Relaxed structures: GaAlO3

The amount of Zn in GaAlO3 was varied, by putting it in place of one Al atom in cells of 70, 40 and 20 atoms. In each cell the atoms and the lattice relaxed.

Zn substituting for Al in GaAlO3 (R-3), 7.14% Zn, spin-polarized, relaxed in PBE:
{"group": "R3", "cell": {"a": 13.08, "c": 13.423}, "sites": [["Al", "3a", 0, 0, 0.8491], ["Al", "9b", 0.0467, 0.2375, 0.8176], ["Al", "9b", 0.0475, 0.2371, 0.5152], ["Al", "9b", 0.1417, 0.7148, 0.8491], ["Al", "9b", 0.1435, 0.7145, 0.1511], ["Ga", "3a", 0, 0, 0.3567], ["Ga", "3a", 0, 0, 0.6404], ["Ga", "9b", 0.0479, 0.2394, 0.3078], ["Ga", "9b", 0.0497, 0.2407, 0.0253], ["Ga", "9b", 0.1432, 0.7143, 0.3593], ["Ga", "9b", 0.144, 0.7158, 0.6398], ["O", "9b", 0.0054, 0.3474, 0.0857], ["O", "9b", 0.0129, 0.6735, 0.2473], ["O", "9b", 0.0374, 0.5652, 0.421], ["O", "9b", 0.0388, 0.9044, 0.2521], ["O", "9b", 0.0423, 0.8918, 0.5803], ["O", "9b", 0.0525, 0.5844, 0.754], ["O", "9b", 0.0552, 0.5669, 0.087], ["O", "9b", 0.061, 0.9134, 0.9145], ["O", "9b", 0.1296, 0.0397, 0.7532], ["O", "9b", 0.1341, 0.3848, 0.5785], ["O", "9b", 0.1371, 0.3674, 0.9139], ["O", "9b", 0.1505, 0.0421, 0.4201], ["O", "9b", 0.1563, 0.3896, 0.2471], ["O", "9b", 0.1596, 0.0661, 0.0835], ["Zn", "3a", 0, 0, 0.1436]]}

Zn substituting for Al in GaAlO3 (R-3), 12.5% Zn, spin-polarized, relaxed in PBE:
{"group": "R3", "cell": {"a": 9.908, "c": 13.448}, "sites": [["Al", "3a", 0, 0, 0.8491], ["Al", "9b", 0.0003, 0.5009, 0.1511], ["Al", "9b", 0.167, 0.3352, 0.1822], ["Ga", "3a", 0, 0, 0.3555], ["Ga", "3a", 0, 0, 0.641], ["Ga", "9b", 0.0021, 0.5031, 0.6399], ["Ga", "9b", 0.0037, 0.5006, 0.3588], ["O", "9b", 0.007, 0.656, 0.2457], ["O", "9b", 0.0077, 0.1624, 0.2518], ["O", "9b", 0.0126, 0.1836, 0.5811], ["O", "9b", 0.0151, 0.3376, 0.0886], ["O", "9b", 0.0198, 0.8274, 0.083], ["O", "9b", 0.1547, 0.1483, 0.7533], ["O", "9b", 0.1633, 0.6772, 0.0872], ["O", "9b", 0.1734, 0.4886, 0.5811], ["Zn", "3a", 0, 0, 0.1433]]}

Zn substituting for Al in GaAlO3 (R-3), 25% Zn, spin-polarized, relaxed in PBE:
20
Lattice="4.9759 0 0 -2.4879 -4.3092 0 -2.4879 1.4364 -8.9968" pbc="T T T"
Ga 0 0 -8.623
O -1.683 -2.724 -7.819
O 0.971 -1.49 -7.819
O -1.776 -0.095 -7.819
Al 0 -2.873 -6.952
Al -2.488 -1.436 -6.519
O -3.457 -2.837 -5.682
O -0.79 -1.575 -5.682
O 1.759 0.103 -5.682
Ga 0 0 -4.815
Ga 0 -2.873 -4.178
O -1.767 -2.915 -3.413
O 0.847 -1.321 -3.413
O 3.408 -0.073 -3.413
Al 2.488 -1.436 -2.473
Zn 0 0 -1.943
O 1.713 -2.663 -1.141
O -1.038 -1.495 -1.141
O 1.813 -0.152 -1.141
Ga 0 -2.873 -0.301
